Relaxed structures: MnFeSi

One point defect at a time was put into MnFeSi: Si vacancy (next to 5 Fe and 3 Mn); Mn vacancy (8-fold site); Mn-on-Fe antisite (next to 2 Mn and 6 Si). The perfect cell has 36 atoms. Its lattice was held, and the atoms relaxed.

A neutral Si vacancy (next to 5 Fe and 3 Mn) in MnFeSi (P3m1), 36-atom cell, spin-polarized, not the ground state, relaxed in r2SCAN (doubtful):
{"group": "P31m", "cell": {"a": 6.776, "c": 9.647}, "sites": [["Fe", "1a", 0, 0, 0.3972], ["Fe", "1a", 0, 0, 0.9098], ["Fe", "2b", "1/3", "2/3", 0.4112], ["Fe", "2b", "1/3", "2/3", 0.8996], ["Fe", "3c", 0, 0.3334, 0.7445], ["Fe", "3c", 0, 0.3482, 0.2462], ["Mn", "3c", 0, 0.331, 0.4971], ["Mn", "3c", 0, 0.3698, 0.9944], ["Mn", "3c", 0, 0.6669, 0.5822], ["Mn", "3c", 0, 0.7383, 0.1035], ["Si", "1a", 0, 0, 0.665], ["Si", "2b", "1/3", "2/3", 0.1526], ["Si", "2b", "1/3", "2/3", 0.6574], ["Si", "3c", 0, 0.665, 0.3451], ["Si", "3c", 0, 0.6743, 0.8334]]}

A neutral Si vacancy (next to 5 Fe and 3 Mn) in MnFeSi (P3m1), 36-atom cell, spin-polarized, not the ground state, relaxed in PBEsol (doubtful):
{"group": "P31m", "cell": {"a": 6.735, "c": 9.57}, "sites": [["Fe", "1a", 0, 0, 0.4139], ["Fe", "1a", 0, 0, 0.909], ["Fe", "2b", "1/3", "2/3", 0.4111], ["Fe", "2b", "1/3", "2/3", 0.9108], ["Fe", "3c", 0, 0.3357, 0.749], ["Fe", "3c", 0, 0.3435, 0.2484], ["Mn", "3c", 0, 0.3318, 0.0017], ["Mn", "3c", 0, 0.3341, 0.4986], ["Mn", "3c", 0, 0.6674, 0.5811], ["Mn", "3c", 0, 0.6821, 0.0827], ["Si", "1a", 0, 0, 0.6609], ["Si", "2b", "1/3", "2/3", 0.1594], ["Si", "2b", "1/3", "2/3", 0.6595], ["Si", "3c", 0, 0.6678, 0.8336], ["Si", "3c", 0, 0.6741, 0.334]]}

A neutral Mn vacancy (8-fold site) in MnFeSi (P3m1), 36-atom cell, spin-polarized, not the ground state, relaxed in r2SCAN (doubtful):
{"group": "P31m", "cell": {"a": 6.776, "c": 9.647}, "sites": [["Fe", "3c", 0, 0.3277, 0.4091], ["Fe", "3c", 0, 0.3491, 0.91], ["Fe", "3c", 0, 0.655, 0.248], ["Fe", "3c", 0, 0.6734, 0.7475], ["Mn", "1a", 0, 0, 0.5807], ["Mn", "2b", "1/3", "2/3", 0.0838], ["Mn", "2b", "1/3", "2/3", 0.5833], ["Mn", "3c", 0, 0.6645, 0.4978], ["Mn", "3c", 0, 0.6936, 0.9991], ["Si", "1a", 0, 0, 0.328], ["Si", "1a", 0, 0, 0.8449], ["Si", "2b", "1/3", "2/3", 0.341], ["Si", "2b", "1/3", "2/3", 0.8297], ["Si", "3c", 0, 0.3076, 0.1604], ["Si", "3c", 0, 0.3363, 0.6623]]}

A neutral Mn vacancy (8-fold site) in MnFeSi (P3m1), 36-atom cell, spin-polarized, not the ground state, relaxed in PBEsol:
{"group": "P31m", "cell": {"a": 6.735, "c": 9.57}, "sites": [["Fe", "3c", 0, 0.3306, 0.4091], ["Fe", "3c", 0, 0.3438, 0.9105], ["Fe", "3c", 0, 0.6604, 0.2492], ["Fe", "3c", 0, 0.6701, 0.7492], ["Mn", "1a", 0, 0, 0.5806], ["Mn", "2b", "1/3", "2/3", 0.0814], ["Mn", "2b", "1/3", "2/3", 0.5807], ["Mn", "3c", 0, 0.6663, 0.5], ["Mn", "3c", 0, 0.6794, 0.0027], ["Si", "1a", 0, 0, 0.3321], ["Si", "1a", 0, 0, 0.8489], ["Si", "2b", "1/3", "2/3", 0.3347], ["Si", "2b", "1/3", "2/3", 0.834], ["Si", "3c", 0, 0.3159, 0.1559], ["Si", "3c", 0, 0.3332, 0.6598]]}

A neutral Mn-on-Fe antisite (next to 2 Mn and 6 Si) in MnFeSi (P3m1), 36-atom cell, spin-polarized, not the ground state, relaxed in r2SCAN (doubtful):
{"group": "P31m", "cell": {"a": 6.776, "c": 9.647}, "sites": [["Fe", "1a", 0, 0, 0.7468], ["Fe", "2b", "1/3", "2/3", 0.2496], ["Fe", "2b", "1/3", "2/3", 0.7486], ["Fe", "3c", 0, 0.6649, 0.9097], ["Fe", "3c", 0, 0.6702, 0.4097], ["Mn", "1a", 0, 0, 0.2442], ["Mn", "1a", 0, 0, 0.4994], ["Mn", "1a", 0, 0, 0.992], ["Mn", "2b", "1/3", "2/3", 0.4993], ["Mn", "2b", "1/3", "2/3", 0.9978], ["Mn", "3c", 0, 0.3272, 0.0837], ["Mn", "3c", 0, 0.3342, 0.5824], ["Si", "3c", 0, 0.3328, 0.8331], ["Si", "3c", 0, 0.341, 0.3378], ["Si", "3c", 0, 0.6567, 0.1613], ["Si", "3c", 0, 0.6666, 0.6623]]}

A neutral Mn-on-Fe antisite (next to 2 Mn and 6 Si) in MnFeSi (P3m1), 36-atom cell, spin-polarized, not the ground state, relaxed in PBEsol:
{"group": "P31m", "cell": {"a": 6.735, "c": 9.57}, "sites": [["Fe", "1a", 0, 0, 0.7487], ["Fe", "2b", "1/3", "2/3", 0.2496], ["Fe", "2b", "1/3", "2/3", 0.7493], ["Fe", "3c", 0, 0.6652, 0.411], ["Fe", "3c", 0, 0.6669, 0.91], ["Mn", "1a", 0, 0, 0.0007], ["Mn", "1a", 0, 0, 0.2484], ["Mn", "1a", 0, 0, 0.4991], ["Mn", "2b", "1/3", "2/3", 0.0005], ["Mn", "2b", "1/3", "2/3", 0.5005], ["Mn", "3c", 0, 0.3332, 0.5812], ["Mn", "3c", 0, 0.3349, 0.0802], ["Si", "3c", 0, 0.3331, 0.8344], ["Si", "3c", 0, 0.3331, 0.335], ["Si", "3c", 0, 0.6666, 0.16], ["Si", "3c", 0, 0.6668, 0.6601]]}
